Monoclinic BaFe2P2Cl2 from first principles

This crystal was modelled from BaFe2P2Br2 (C2/m; itself made from BaFe2S4 by substitution) by replacing Br by Cl.

The geometry is from PBEsol (GPAW, 550 eV cutoff) under symmetry constraints. Single-point runs followed with PBEsol+U (VASP; U = 4.3 eV on Fe d).

Computing times, on virtual CPUs of a shared server
Method | k-points | One run
PBEsol (GPAW) | 8×8×7 | 6.6 min on 8 CPUs
PBEsol+U (VASP) | 8×8×7 | not given
One run is the wall time to compute the 7-atom cell from scratch, at fixed geometry with those k-points, plus any analysis of its bands, orbitals and charges, which differs between methods.

A machine-learned potential finds that this structure, once disturbed, distorts and gains at least 92 meV per atom. The density of states is a broadened average over interpolated bands, and can be 20% or more from the value at the Fermi level itself. The orbitals' densities at the program's own Fermi level add up to more than the PBEsol density of states. Two such values in three are over 10% too low, and some by half. The formation energy's elemental references include orthorhombic P. Bulk BaFe2P2Cl2 was computed with parallel spins. At its relaxed geometry under PBEsol, one antiparallel start ends within 15 meV per magnetic atom, so the true order is left open.

data_BaFe2P2Cl2
_symmetry_space_group_name_H-M 'C2/m'
_symmetry_Int_Tables_number 12
_cell_length_a 9.925
_cell_length_b 5.042
_cell_length_c 7.202
_cell_angle_alpha 90
_cell_angle_beta 129.11
_cell_angle_gamma 90
loop_
_atom_site_label
_atom_site_fract_x
_atom_site_fract_y
_atom_site_fract_z
P1 0.2075 0 0.6027
Fe1 0 0.2518 0.5
Cl1 0.3851 0 0.1637
Ba1 0 0 0

Property | PBEsol | PBEsol+U
Formation energy (eV/atom) | −0.654 | n/a
Spin moment per atom (μB) | 0.38 | 0.69
Volume per atom (Å³) | 19.97 | n/a
Density of states at E_F (states/eV per atom) | 0.37 | 0.38

It has no band gap in PBEsol, and the states at the Fermi level are mainly Fe d. Local-orbital PBE in the program SIESTA has no result, as its relaxation didn't settle in 14 steps. The machine-learned potential MACE-MPA-0 has no result, as its cell changes shape by over a third as it relaxes.